Relaxed structures: Cd5S2Se2Te

In Cd5S2Se2Te, every Cd atom was replaced by Zn, Hg or Pb. Each began in the structure of Cd5S2Se2Te, and the atoms and the lattice relaxed within its symmetry.

Pb5S2Se2Te (I-4m2), unstable to distortion according to a learned potential, relaxed in r2SCAN (VASP):
{"group": "I-4m2", "cell": {"a": 5.37, "c": 24.282}, "sites": [["Pb", "2a", 0, 0, 0], ["Pb", "4e", 0, 0, 0.1818], ["Pb", "4e", 0, 0, 0.4198], ["S", "4f", 0, 0.5, 0.5422], ["Se", "4f", 0, 0.5, 0.1316], ["Te", "2d", 0, 0.5, 0.75]]}

Pb5S2Se2Te (I-4m2), unstable to distortion according to a learned potential, relaxed in PBEsol (VASP) (doubtful: it relaxed to a cell whose proportions differ from the given one's by over 8%):
{"group": "I-4m2", "cell": {"a": 5.375, "c": 22.387}, "sites": [["Pb", "2a", 0, 0, 0], ["Pb", "4e", 0, 0, 0.1796], ["Pb", "4e", 0, 0, 0.4202], ["S", "4f", 0, 0.5, 0.5458], ["Se", "4f", 0, 0.5, 0.1304], ["Te", "2d", 0, 0.5, 0.75]]}

Hg5S2Se2Te (I-4m2), held on the lattice of Cd5S2Se2Te, relaxed in r2SCAN (VASP):
{"group": "I-4m2", "cell": {"a": 4.348, "c": 30.268}, "sites": [["Hg", "2a", 0, 0, 0], ["Hg", "4e", 0, 0, 0.1923], ["Hg", "4e", 0, 0, 0.4093], ["S", "4f", 0, 0.5, 0.5453], ["Se", "4f", 0, 0.5, 0.1414], ["Te", "2d", 0, 0.5, 0.75]]}

Hg5S2Se2Te (I-4m2), held on the lattice of Cd5S2Se2Te, relaxed in PBEsol (VASP):
{"group": "I-4m2", "cell": {"a": 4.307, "c": 30.068}, "sites": [["Hg", "2a", 0, 0, 0], ["Hg", "4e", 0, 0, 0.1923], ["Hg", "4e", 0, 0, 0.4093], ["S", "4f", 0, 0.5, 0.5453], ["Se", "4f", 0, 0.5, 0.1415], ["Te", "2d", 0, 0.5, 0.75]]}
